Relaxed structures: Ga4B3P7

A uniaxial stress strained Ga4B3P7 along [001]. Positive strain is tensile. Indices refer to the conventional cell of the ordered crystal (Cm). The atoms and the rest of the lattice relaxed, so that the only stress is the imposed one.

Ga4B3P7 (Cm), -1.5% uniaxial strain along [001], relaxed in PBE (VASP):
{"group": "Cm", "cell": {"a": 15.852, "b": 3.574, "c": 8.696, "beta": 112.09}, "sites": [["B", "2a", 0.1544, 0, 0.42], ["B", "2a", 0.2199, 0.5, 0.1637], ["B", "2a", 0.3448, 0.5, 0.5595], ["Ga", "2a", 0.0075, 0, 0.9976], ["Ga", "2a", 0.0665, 0.5, 0.7021], ["Ga", "2a", 0.2786, 0, 0.8552], ["Ga", "2a", 0.4338, 0, 0.3044], ["P", "2a", 0.0953, 0.5, 0.4556], ["P", "2a", 0.1592, 0, 0.1952], ["P", "2a", 0.2079, 0.5, 0.9276], ["P", "2a", 0.2816, 0, 0.5857], ["P", "2a", 0.3466, 0.5, 0.3344], ["P", "2a", 0.4283, 0, 0.0376], ["P", "2a", 0.4756, 0.5, 0.7115]]}

Ga4B3P7 (Cm), +1.5% uniaxial strain along [001], relaxed in PBE (VASP):
{"group": "Cm", "cell": {"a": 15.852, "b": 3.558, "c": 8.961, "beta": 112.81}, "sites": [["B", "2a", 0.1541, 0, 0.4187], ["B", "2a", 0.2198, 0.5, 0.1644], ["B", "2a", 0.3455, 0.5, 0.5584], ["Ga", "2a", 0.0067, 0, 0.9956], ["Ga", "2a", 0.0675, 0.5, 0.7013], ["Ga", "2a", 0.2784, 0, 0.8535], ["Ga", "2a", 0.4333, 0, 0.3014], ["P", "2a", 0.0948, 0.5, 0.4561], ["P", "2a", 0.1587, 0, 0.1963], ["P", "2a", 0.2082, 0.5, 0.9299], ["P", "2a", 0.2817, 0, 0.5853], ["P", "2a", 0.3469, 0.5, 0.3363], ["P", "2a", 0.4282, 0, 0.0391], ["P", "2a", 0.4763, 0.5, 0.7138]]}

Ga4B3P7 (Cm), +3% uniaxial strain along [001], relaxed in PBE (VASP):
{"group": "Cm", "cell": {"a": 15.858, "b": 3.552, "c": 9.093, "beta": 113.15}, "sites": [["B", "2a", 0.154, 0, 0.4183], ["B", "2a", 0.2197, 0.5, 0.1649], ["B", "2a", 0.3458, 0.5, 0.5578], ["Ga", "2a", 0.0064, 0, 0.9947], ["Ga", "2a", 0.068, 0.5, 0.7011], ["Ga", "2a", 0.2783, 0, 0.8531], ["Ga", "2a", 0.433, 0, 0.3], ["P", "2a", 0.0946, 0.5, 0.4562], ["P", "2a", 0.1584, 0, 0.1968], ["P", "2a", 0.2083, 0.5, 0.9309], ["P", "2a", 0.2818, 0, 0.5848], ["P", "2a", 0.347, 0.5, 0.337], ["P", "2a", 0.4281, 0, 0.0397], ["P", "2a", 0.4766, 0.5, 0.7147]]}

Ga4B3P7 (Cm), +3% uniaxial strain along [001], other dimensions held, relaxed in PBE (VASP):
{"group": "Cm", "cell": {"a": 15.921, "b": 3.566, "c": 9.093, "beta": 113.06}, "sites": [["B", "2a", 0.1542, 0, 0.4185], ["B", "2a", 0.2197, 0.5, 0.1648], ["B", "2a", 0.3458, 0.5, 0.5578], ["Ga", "2a", 0.0063, 0, 0.9951], ["Ga", "2a", 0.0678, 0.5, 0.7012], ["Ga", "2a", 0.2784, 0, 0.8535], ["Ga", "2a", 0.433, 0, 0.3001], ["P", "2a", 0.0946, 0.5, 0.4562], ["P", "2a", 0.1584, 0, 0.1967], ["P", "2a", 0.2083, 0.5, 0.9305], ["P", "2a", 0.2818, 0, 0.5848], ["P", "2a", 0.347, 0.5, 0.3366], ["P", "2a", 0.4281, 0, 0.0396], ["P", "2a", 0.4766, 0.5, 0.7146]]}
